Relaxed structures: PbPdS2

In PbPdS2, every Pb atom was replaced by Sn or Ba. Each began in the structure of PbPdS2, and the atoms and the lattice relaxed within its symmetry.

SnPdS2 (Imma), unstable to distortion according to a learned potential, relaxed in PBEsol (GPAW):
{"group": "Imma", "cell": {"a": 6.297, "b": 11.307, "c": 4.7}, "sites": [["Pd", "4b", 0, 0, 0.5], ["S", "8g", 0.25, 0.1072, 0.75], ["Sn", "4e", 0, 0.25, 0.0744]]}

BaPdS2 (Imma), relaxed in PBEsol (GPAW):
{"group": "Imma", "cell": {"a": 6.922, "b": 12.338, "c": 4.08}, "sites": [["Ba", "4e", 0, 0.25, 0.2382], ["Pd", "4b", 0, 0, 0.5], ["S", "8g", 0.25, 0.104, 0.75]]}

BaPdS2 (Imma), held on the lattice of PbPdS2, relaxed in r2SCAN (VASP):
{"group": "Imma", "cell": {"a": 6.484, "b": 11.597, "c": 4.761}, "sites": [["Ba", "4e", 0, 0.25, 0.1487], ["Pd", "4b", 0, 0, 0.5], ["S", "8g", 0.25, 0.1034, 0.75]]}

BaPdS2 (Imma), held on the lattice of PbPdS2, relaxed in PBEsol (GPAW):
{"group": "Imma", "cell": {"a": 6.425, "b": 11.478, "c": 4.651}, "sites": [["Ba", "4e", 0, 0.25, 0.1662], ["Pd", "4b", 0, 0, 0.5], ["S", "8g", 0.25, 0.1055, 0.75]]}
